Relaxed structures: WMo6C7

Biaxial strain was applied to WMo6C7 in the (100) plane. Positive strain is tensile. Indices refer to the conventional cell of the ordered crystal (Cm). On the hexagonal axes of the simpler crystal in which Mo and W aren't told apart, (100) is of the type {30-34}. The atoms and the rest of the lattice relaxed, so that the only stress is the imposed one.

WMo6C7 (Cm), -2% biaxial strain in the (100) plane, relaxed in PBE (VASP):
{"group": "Cm", "cell": {"a": 7.67, "b": 2.859, "c": 12.941, "beta": 91.75}, "sites": [["C", "2a", 0.0004, 0, 0.8339], ["C", "2a", 0.0713, 0.5, 0.1191], ["C", "2a", 0.142, 0, 0.4046], ["C", "2a", 0.2146, 0.5, 0.6908], ["C", "2a", 0.2858, 0, 0.9764], ["C", "2a", 0.3569, 0.5, 0.2617], ["C", "2a", 0.4283, 0, 0.5478], ["Mo", "2a", 0.0003, 0, 0], ["Mo", "2a", 0.0712, 0.5, 0.2853], ["Mo", "2a", 0.2148, 0.5, 0.8572], ["Mo", "2a", 0.2857, 0, 0.1426], ["Mo", "2a", 0.3568, 0.5, 0.428], ["Mo", "2a", 0.4286, 0, 0.7149], ["W", "2a", 0.1433, 0, 0.571]]}

WMo6C7 (Cm), -1% biaxial strain in the (100) plane, relaxed in PBE (VASP):
{"group": "Cm", "cell": {"a": 7.629, "b": 2.888, "c": 13.073, "beta": 91.77}, "sites": [["C", "2a", 0.0004, 0, 0.8338], ["C", "2a", 0.0713, 0.5, 0.1191], ["C", "2a", 0.142, 0, 0.4046], ["C", "2a", 0.2146, 0.5, 0.6906], ["C", "2a", 0.2858, 0, 0.9764], ["C", "2a", 0.3569, 0.5, 0.2617], ["C", "2a", 0.4284, 0, 0.5478], ["Mo", "2a", 0.0003, 0, 0], ["Mo", "2a", 0.0711, 0.5, 0.2854], ["Mo", "2a", 0.2148, 0.5, 0.8572], ["Mo", "2a", 0.2857, 0, 0.1427], ["Mo", "2a", 0.3568, 0.5, 0.4281], ["Mo", "2a", 0.4286, 0, 0.7149], ["W", "2a", 0.1433, 0, 0.5711]]}

WMo6C7 (Cm), +1% biaxial strain in the (100) plane, relaxed in PBE (VASP):
{"group": "Cm", "cell": {"a": 7.551, "b": 2.946, "c": 13.337, "beta": 91.79}, "sites": [["C", "2a", 0.0006, 0, 0.8336], ["C", "2a", 0.0715, 0.5, 0.1189], ["C", "2a", 0.1421, 0, 0.4047], ["C", "2a", 0.2147, 0.5, 0.6902], ["C", "2a", 0.286, 0, 0.9762], ["C", "2a", 0.3571, 0.5, 0.2616], ["C", "2a", 0.4287, 0, 0.5477], ["Mo", "2a", 0.0001, 0, 0.0001], ["Mo", "2a", 0.0709, 0.5, 0.2856], ["Mo", "2a", 0.2147, 0.5, 0.8573], ["Mo", "2a", 0.2855, 0, 0.1429], ["Mo", "2a", 0.3565, 0.5, 0.4283], ["Mo", "2a", 0.4284, 0, 0.715], ["W", "2a", 0.1432, 0, 0.5712]]}

WMo6C7 (Cm), +2% biaxial strain in the (100) plane, relaxed in PBE (VASP):
{"group": "Cm", "cell": {"a": 7.513, "b": 2.976, "c": 13.469, "beta": 91.81}, "sites": [["C", "2a", 0.0008, 0, 0.8335], ["C", "2a", 0.0716, 0.5, 0.1189], ["C", "2a", 0.1423, 0, 0.4047], ["C", "2a", 0.2148, 0.5, 0.69], ["C", "2a", 0.2861, 0, 0.9761], ["C", "2a", 0.3572, 0.5, 0.2616], ["C", "2a", 0.429, 0, 0.5477], ["Mo", "2a", 0.0707, 0.5, 0.2858], ["Mo", "2a", 0.2145, 0.5, 0.8573], ["Mo", "2a", 0.2853, 0, 0.1429], ["Mo", "2a", 0.3563, 0.5, 0.4284], ["Mo", "2a", 0.4283, 0, 0.715], ["Mo", "2a", 0.4999, 0.5, 0.0002], ["W", "2a", 0.1431, 0, 0.5713]]}

WMo6C7 (Cm), +2% biaxial strain in the (100) plane, other dimensions held, relaxed in PBE (VASP):
{"group": "Cm", "cell": {"a": 7.59, "b": 2.976, "c": 13.469, "beta": 91.82}, "sites": [["C", "2a", 0.0007, 0, 0.8335], ["C", "2a", 0.0715, 0.5, 0.1189], ["C", "2a", 0.1422, 0, 0.4048], ["C", "2a", 0.2147, 0.5, 0.69], ["C", "2a", 0.286, 0, 0.9761], ["C", "2a", 0.3571, 0.5, 0.2617], ["C", "2a", 0.4289, 0, 0.5477], ["Mo", "2a", 0, 0, 0.0001], ["Mo", "2a", 0.0708, 0.5, 0.2857], ["Mo", "2a", 0.2146, 0.5, 0.8572], ["Mo", "2a", 0.2854, 0, 0.1429], ["Mo", "2a", 0.3564, 0.5, 0.4284], ["Mo", "2a", 0.4284, 0, 0.715], ["W", "2a", 0.1432, 0, 0.5712]]}
